Relaxed structures: Sc2Ge2Te5

Biaxial strain was applied to Sc2Ge2Te5 in the (0001) plane. Positive strain is tensile. Indices refer to the conventional cell of the ordered crystal (P-3m1). The atoms and the rest of the lattice relaxed, so that the only stress is the imposed one.

Sc2Ge2Te5 (P-3m1), +3% biaxial strain in the (0001) plane, relaxed in rev-vdW-DF2 (VASP):
{"group": "P-3m1", "cell": {"a": 4.294, "c": 16.69}, "sites": [["Ge", "2d", "1/3", "2/3", 0.8993], ["Sc", "2c", 0, 0, 0.3166], ["Te", "1a", 0, 0, 0], ["Te", "2d", "1/3", "2/3", 0.2052], ["Te", "2d", "1/3", "2/3", 0.5972]]}

Sc2Ge2Te5 (P-3m1), +3% biaxial strain in the (0001) plane, other dimensions held, relaxed in rev-vdW-DF2 (VASP):
{"group": "P-3m1", "cell": {"a": 4.294, "c": 17.063}, "sites": [["Ge", "2d", "1/3", "2/3", 0.9003], ["Sc", "2c", 0, 0, 0.3132], ["Te", "1a", 0, 0, 0], ["Te", "2d", "1/3", "2/3", 0.203], ["Te", "2d", "1/3", "2/3", 0.602]]}
